Relaxed structures: In2AlP2Sb

One point defect at a time was put into In2AlP2Sb: In-on-Al antisite; P vacancy (next to 2 Al and 2 In). The perfect cell has 30 atoms. Its lattice was held, and the atoms relaxed.

In2AlP2Sb (Imm2), relaxed in r2SCAN (VASP):
{"group": "Imm2", "cell": {"a": 4.203, "b": 4.251, "c": 17.97}, "sites": [["Al", "2b", 0, 0.5, 0.5715], ["In", "2b", 0, 0.5, 0.2583], ["In", "2b", 0, 0.5, 0.9206], ["P", "2a", 0, 0, 0.0025], ["P", "2a", 0, 0, 0.3389], ["Sb", "2a", 0, 0, 0.6582]]}

In2AlP2Sb (Imm2), relaxed in LDA (CP2K):
{"group": "Imm2", "cell": {"a": 4.163, "b": 4.203, "c": 17.727}, "sites": [["Al", "2b", 0, 0.5, 0.5719], ["In", "2b", 0, 0.5, 0.2581], ["In", "2b", 0, 0.5, 0.9205], ["P", "2a", 0, 0, 0.0026], ["P", "2a", 0, 0, 0.3387], ["Sb", "2a", 0, 0, 0.6582]]}

A neutral In-on-Al antisite in In2AlP2Sb (Imm2), 30-atom cell, relaxed in r2SCAN (VASP):
30
Lattice="-4.2506 -8.4057 0 8.5012 -4.2028 0 2.1253 -6.3043 8.9852" pbc="T T T"
P 4.251 -12.609 0.032
P 4.253 -8.445 0.034
P -0.002 -4.163 0.034
In 0 -10.507 1.34
Al 4.291 -10.527 1.274
Al 4.233 -6.363 1.272
Al 0.017 -6.246 1.272
Al -0.041 -2.082 1.274
Sb 6.409 -10.501 2.833
Sb 2.125 -6.304 2.842
Sb 6.342 -6.311 2.833
Sb -2.257 -10.503 2.923
Sb 2.257 -10.511 2.923
In 6.376 -8.406 4.639
In 2.123 -12.641 4.655
In 6.378 -12.576 4.655
In 2.152 -8.385 4.663
In 2.098 -4.224 4.663
P -0.014 -12.597 6.074
P 4.251 -12.609 6.083
P 0.014 -8.417 6.074
P 4.271 -8.39 6.11
P 8.481 -8.422 6.11
In 4.264 -14.703 7.543
In 0 -10.507 7.549
In 4.237 -10.514 7.543
In 0.001 -14.682 7.55
In 8.5 -10.535 7.55
P 2.134 -14.584 8.97
P 6.368 -10.634 8.97

A neutral In-on-Al antisite in In2AlP2Sb (Imm2), 30-atom cell, relaxed in PBEsol (GPAW):
30
Lattice="-4.2273 -8.3738 0 8.4547 -4.1869 0 2.1137 -6.2804 8.9214" pbc="T T T"
P 4.227 -12.561 0.024
P 4.23 -8.41 0.025
P -0.003 -4.151 0.025
In 0 -10.467 1.336
Al 4.267 -10.485 1.265
Al 4.211 -6.335 1.266
Al 0.017 -6.226 1.266
Al -0.04 -2.076 1.265
Sb 6.372 -10.457 2.82
Sb 2.114 -6.28 2.829
Sb 6.31 -6.291 2.82
Sb -2.243 -10.469 2.907
Sb 2.243 -10.466 2.907
In 2.113 -12.592 4.617
In 6.341 -12.53 4.617
In 2.139 -8.351 4.633
In 6.341 -8.374 4.61
In 2.089 -4.21 4.633
P -0.01 -12.55 6.029
P 4.227 -12.561 6.037
P 0.01 -8.384 6.029
P 4.247 -8.358 6.066
P 8.435 -8.39 6.066
In 0.003 -14.627 7.495
In 4.24 -14.647 7.486
In 0 -10.467 7.491
In 4.215 -10.474 7.486
In 8.451 -10.495 7.495
P 2.122 -14.542 8.907
P 6.332 -10.58 8.907

A neutral In-on-Al antisite in In2AlP2Sb (Imm2), 30-atom cell, relaxed in LDA (CP2K):
30
Lattice="-4.2025 -8.3262 0 8.4051 -4.1631 0 2.1013 -6.2447 8.8636" pbc="T T T"
P 4.203 -12.489 0.031
P 4.205 -8.363 0.036
P -0.003 -4.126 0.036
In 0 -10.408 1.324
Al 4.243 -10.427 1.262
Al 4.185 -6.299 1.263
Al 0.017 -6.19 1.263
Al -0.041 -2.062 1.262
Sb 6.336 -10.403 2.795
Sb 2.101 -6.245 2.805
Sb 6.271 -6.25 2.795
Sb -2.233 -10.404 2.885
Sb 2.233 -10.412 2.885
In 2.1 -12.521 4.589
In 6.305 -12.457 4.589
In 2.127 -8.306 4.596
In 6.304 -8.326 4.57
In 2.076 -4.184 4.596
P -0.013 -12.478 5.99
P 4.203 -12.489 6
P 0.013 -8.338 5.99
P 4.223 -8.31 6.023
P 8.385 -8.342 6.023
In 4.217 -14.566 7.439
In 0.002 -14.545 7.445
In 0 -10.408 7.447
In 4.188 -10.413 7.439
In 8.404 -10.434 7.445
P 2.11 -14.451 8.851
P 6.295 -10.527 8.851

A neutral P vacancy (next to 2 Al and 2 In) in In2AlP2Sb (Imm2), 30-atom cell, relaxed in r2SCAN (VASP):
29
Lattice="-4.2506 -8.4057 0 8.5012 -4.2028 0 2.1253 -6.3043 8.9852" pbc="T T T"
P -0.066 -8.396 0.035
P 4.316 -4.213 0.035
Al 4.499 -10.394 1.009
Al -0.248 -2.215 1.009
Al 0 -10.507 1.242
Al -0.01 -6.356 1.31
Al 4.261 -6.252 1.31
Sb -2.292 -10.471 2.632
Sb 2.292 -10.543 2.632
Sb 2.125 -6.304 2.842
Sb 6.365 -10.371 2.907
Sb 6.386 -6.44 2.907
In 2.141 -12.59 4.58
In 6.36 -12.627 4.58
In 2.249 -8.465 4.625
In 2.001 -4.143 4.625
In 6.376 -8.406 5.006
P -0.043 -12.6 5.963
P 0.043 -8.414 5.963
P 4.251 -12.609 6.061
P 8.59 -8.581 6.341
P 4.162 -8.23 6.341
In 0 -10.507 7.393
In 4.227 -14.714 7.565
In 4.275 -10.503 7.565
In -0.344 -14.317 7.94
In 8.845 -10.9 7.94
P 6.42 -14.561 8.946
P 2.081 -10.656 8.946

A neutral P vacancy (next to 2 Al and 2 In) in In2AlP2Sb (Imm2), 30-atom cell, relaxed in PBEsol (GPAW):
29
Lattice="-4.2273 -8.3738 0 8.4547 -4.1869 0 2.1137 -6.2804 8.9214" pbc="T T T"
P -0.075 -8.362 0.031
P 4.303 -4.199 0.031
Al 4.473 -10.417 0.956
Al -0.246 -2.144 0.956
Al 0 -10.467 1.246
Al -0.024 -6.323 1.313
Al 4.252 -6.238 1.313
Sb 2.294 -10.512 2.611
Sb -2.294 -10.423 2.611
Sb 2.114 -6.28 2.83
Sb 6.302 -10.311 2.892
Sb 6.38 -6.437 2.892
In 2.124 -12.552 4.543
In 6.331 -12.569 4.543
In 2.245 -8.442 4.588
In 1.983 -4.118 4.588
In 6.341 -8.374 4.996
P -0.049 -12.559 5.923
P 0.049 -8.376 5.923
P 4.227 -12.561 6.014
P 8.549 -8.554 6.312
P 4.133 -8.194 6.312
In 0 -10.467 7.344
In 4.203 -14.652 7.516
In 4.251 -10.47 7.516
In -0.344 -14.282 7.875
In 8.799 -10.839 7.875
P 6.384 -14.522 8.886
P 2.071 -10.599 8.886

A neutral P vacancy (next to 2 Al and 2 In) in In2AlP2Sb (Imm2), 30-atom cell, relaxed in LDA (CP2K):
29
Lattice="-4.2025 -8.3262 0 8.4051 -4.1631 0 2.1013 -6.2447 8.8636" pbc="T T T"
P -0.082 -8.315 0.033
P 4.284 -4.175 0.033
Al 4.437 -10.338 0.968
Al -0.234 -2.151 0.968
Al 0 -10.408 1.236
Al -0.018 -6.29 1.305
Al 4.22 -6.199 1.305
Sb -2.27 -10.369 2.595
Sb 2.27 -10.447 2.595
Sb 2.101 -6.245 2.807
Sb 6.273 -10.261 2.863
Sb 6.335 -6.391 2.863
In 2.111 -12.479 4.511
In 6.294 -12.5 4.511
In 2.229 -8.393 4.558
In 1.973 -4.096 4.558
In 6.304 -8.326 4.948
P -0.049 -12.491 5.888
P 0.049 -8.325 5.888
P 4.203 -12.489 5.973
P 8.496 -8.509 6.267
P 4.111 -8.143 6.267
In 0 -10.408 7.296
In 4.172 -14.571 7.462
In 4.233 -10.408 7.462
In -0.362 -14.202 7.831
In 8.767 -10.777 7.831
P 6.342 -14.434 8.83
P 2.063 -10.545 8.83
